Sn3MgO4 (R3m)

This crystal was derived from Sn3GeO4 (Cm; itself made from SnO by substitution) by replacing Ge by Mg.

rev-vdW-DF2: plane-wave DFT (VASP), gave the structure
PBE0: hybrid DFT (VASP), at the rev-vdW-DF2 geometry

Computing times, on virtual CPUs of a shared server
Method | k-points | One run
rev-vdW-DF2 (VASP) | 7×7×1 | 3 min on 8 CPUs
PBE0 (VASP) | 4×4×1 | 13 min on 4 CPUs
One run is the wall time to compute the 16-atom cell from scratch, at fixed geometry with those k-points, plus any analysis of its bands, orbitals and charges, which differs between methods.

An atom moved by 1.8 Å as the cell relaxed, so its bonds may not be those that it was built with. The cell's proportions changed by 63% as it relaxed. A machine-learned potential finds that this structure, once disturbed, distorts and gains at least 48 meV per atom.

Property | Method and value
Band gap (eV) | rev-vdW-DF2 gives 1.11, PBE0 gives 2.53
Formation energy (eV/atom) | rev-vdW-DF2 gives −1.585
Volume per atom (Å³) | rev-vdW-DF2 gives 17.45
Harmonic-mean electron mass (m_e) | rev-vdW-DF2 gives 1.125
Harmonic-mean hole mass (m_e) | rev-vdW-DF2 gives 0.58

In rev-vdW-DF2 the gap is indirect; the valence edge is mainly O p; the conduction edge is mainly Sn p and Sn s.

The crystal is trigonal (R3m). Its primitive cell in POSCAR format:
Sn3MgO4
1.0
3.177 -1.84 -0.2521
3.177 1.84 -0.2521
-2.3534 0 24.0624
O Mg Sn
8 2 6
Direct
0.304 0.304 0.0133
0.4789 0.4789 0.2756
0.0131 0.0131 0.0769
0.8543 0.8543 0.3388
0.3205 0.3205 0.538
0.8028 0.8028 0.7616
0.0297 0.0297 0.6019
0.1955 0.1955 0.8506
0.1384 0.1384 0.7648
0.8608 0.8608 0.8485
0.9504 0.9504 0.9829
0.7917 0.7917 0.2449
0.367 0.367 0.1078
0.542 0.542 0.3703
0.9671 0.9671 0.5079
0.3839 0.3839 0.6331

Mg has 4 O at 2.04 to 2.13 Å; Sn has 4 O at 2.23 to 2.26 Å.